Relaxed structures: Pt2PdTe6

In Pt2PdTe6, a fraction x of the Te atoms was replaced by Se. Every composition used one cell of 9 atoms with 6 of these sites, and the atoms and the lattice relaxed.

Pt2PdTe6 (P-31m), relaxed in r2SCAN+D3(BJ):
{"group": "P-31m", "cell": {"a": 7.0, "c": 5.241}, "sites": [["Pd", "1a", 0, 0, 0], ["Pt", "2c", "1/3", "2/3", 0], ["Te", "6k", 0, 0.336, 0.2604]]}

Pt2PdTe6 (P-31m), relaxed in rVV10:
{"group": "P-31m", "cell": {"a": 7.148, "c": 5.384}, "sites": [["Pd", "1a", 0, 0, 0], ["Pt", "2c", "1/3", "2/3", 0], ["Te", "6k", 0, 0.3359, 0.2594]]}

Pt2PdTe6 (P-31m), relaxed in HSE06+D3(BJ):
{"group": "P-31m", "cell": {"a": 6.932, "c": 4.978}, "sites": [["Pd", "1a", 0, 0, 0], ["Pt", "2c", "1/3", "2/3", 0], ["Te", "6k", 0, 0.3356, 0.2687]]}

Pt2PdTe4Se2 (Cm), relaxed in rVV10:
{"group": "Cm", "cell": {"a": 6.986, "b": 12.116, "c": 5.267, "beta": 90.06}, "sites": [["Pd", "2a", 0.0033, 0, 0.9926], ["Pt", "4b", 0.4983, 0.1684, 0.9954], ["Se", "4b", 0.1684, 0.1692, 0.7495], ["Te", "2a", 0.164, 0.5, 0.7287], ["Te", "2a", 0.3367, 0, 0.262], ["Te", "4b", 0.3313, 0.3336, 0.2634]]}

Pt2PdTe4Se2 (Cm), relaxed in HSE06+D3(BJ):
{"group": "Cm", "cell": {"a": 6.778, "b": 11.754, "c": 4.883, "beta": 90.14}, "sites": [["Pd", "2a", 0.4961, 0.5, 0.0088], ["Pt", "4b", 0.0022, 0.3312, 0.0056], ["Se", "4b", 0.3318, 0.3306, 0.2609], ["Te", "2a", 0.1639, 0.5, 0.7291], ["Te", "2a", 0.3353, 0, 0.2751], ["Te", "4b", 0.1684, 0.1662, 0.727]]}

Pt2PdTe3Se3 (P31m), relaxed in rVV10:
{"group": "P31m", "cell": {"a": 6.913, "c": 5.17}, "sites": [["Pd", "1a", 0, 0, 0.0115], ["Pt", "2b", "1/3", "2/3", 0.0071], ["Se", "3c", 0, 0.3382, 0.2582], ["Te", "3c", 0, 0.6655, 0.7332]]}

Pt2PdTe3Se3 (P31m), relaxed in HSE06+D3(BJ):
{"group": "P31m", "cell": {"a": 6.704, "c": 4.805}, "sites": [["Pd", "1a", 0, 0, 0.0136], ["Pt", "2b", "1/3", "2/3", 0.0086], ["Se", "3c", 0, 0.3378, 0.2658], ["Te", "3c", 0, 0.6663, 0.724]]}

Pt2PdTeSe5 (Cm), relaxed in rVV10:
{"group": "Cm", "cell": {"a": 6.732, "b": 11.654, "c": 5.13, "beta": 90.42}, "sites": [["Pd", "2a", 0.4966, 0.5, 0.9956], ["Pt", "4b", 0.0018, 0.3315, 0.9976], ["Se", "2a", 0.1559, 0.5, 0.7405], ["Se", "4b", 0.1694, 0.1657, 0.743], ["Se", "4b", 0.334, 0.3323, 0.2498], ["Te", "2a", 0.3372, 0, 0.2832]]}

Pt2PdTeSe5 (Cm), relaxed in HSE06+D3(BJ):
{"group": "Cm", "cell": {"a": 6.547, "b": 11.289, "c": 4.79, "beta": 90.81}, "sites": [["Pd", "2a", 0.0033, 0, 0.006], ["Pt", "4b", 0.4979, 0.169, 0.0023], ["Se", "2a", 0.3495, 0, 0.272], ["Se", "4b", 0.1639, 0.1665, 0.7431], ["Se", "4b", 0.3324, 0.3352, 0.2619], ["Te", "2a", 0.1588, 0.5, 0.7073]]}
